Ti8Ta6Al (R-3)

The starting structure is a calculated one from the Alexandria database (agm006060104).

The geometry is from r2SCAN (our DFT code, 500 eV cutoff) under symmetry constraints. Single-point runs followed with the hybrid HSE06 (our DFT code). Values from PBEsol (our DFT code) and the machine-learned potential PET-MAD-S 1.6 follow a separate relaxation.

Computing times, on virtual CPUs of a shared AMD EPYC server
Method | k-points | One run
r2SCAN (our DFT code) | 6×6×6 | 2.1 min on 1 CPU
r2SCAN (VASP) | 6×6×6 | not given
PBEsol (our DFT code) | 6×6×6 | 88 s on 1 CPU
r2SCAN+SOC (our DFT code) | 6×6×6 | 84 s on 4 CPUs
HSE06 (our DFT code) | 6×6×6 | 71 s on 12 CPUs
HISS (our DFT code) | 6×6×6 | 80 s on 12 CPUs
PET-MAD-S 1.6 | n/a | under 1 s on 1 CPU
One run is the wall time to compute the 15-atom cell from scratch, at fixed geometry with those k-points, plus any analysis of its bands, orbitals and charges, which differs between methods.

HSE06 tends to make a metal's bands too wide and its moments too large, so a GGA is often nearer to measurement. The density of states is a broadened average over interpolated bands, and can be 20% or more from the value at the Fermi level itself.

The crystal is trigonal (R-3). Its primitive cell in fractional coordinates:
a, b, c = 7.064, 7.064, 7.064 Å; α, β, γ = 62.3°, 62.3°, 62.3°
Al 0 0 0
Ti 0.4192 0.4192 0.4192
Ti 0.5808 0.5808 0.5808
Ti 0.1877 0.3334 0.8697
Ti 0.8123 0.6666 0.1303
Ti 0.8697 0.1877 0.3334
Ti 0.1303 0.8123 0.6666
Ti 0.3334 0.8697 0.1877
Ti 0.6666 0.1303 0.8123
Ta 0.7237 0.4659 0.936
Ta 0.2763 0.5341 0.064
Ta 0.936 0.7237 0.4659
Ta 0.064 0.2763 0.5341
Ta 0.4659 0.936 0.7237
Ta 0.5341 0.064 0.2763

Property | r2SCAN | HSE06 | PBEsol | PET-MAD-S 1.6
Formation energy (eV/atom) | 0.008 | n/a | 0.011 | −0.002
Volume per atom (Å³) | 17.47 | n/a | 17.00 | 17.55
Bulk modulus (GPa) | n/a | n/a | 146 | 128
Density of states within 0.4 eV of E_F (states/eV per atom) | 1.19 | 0.88 | 1.24 | n/a
Shear modulus (GPa) | n/a | n/a | 38 | 42
Debye temperature from elasticity (K) | n/a | n/a | 257 | 271

It has no band gap in r2SCAN, and the states at the Fermi level are mainly Ti d and Ta d. It has none in HSE06 or HISS either.

At 0 K, PBEsol finds no imaginary vibration at the zone centre.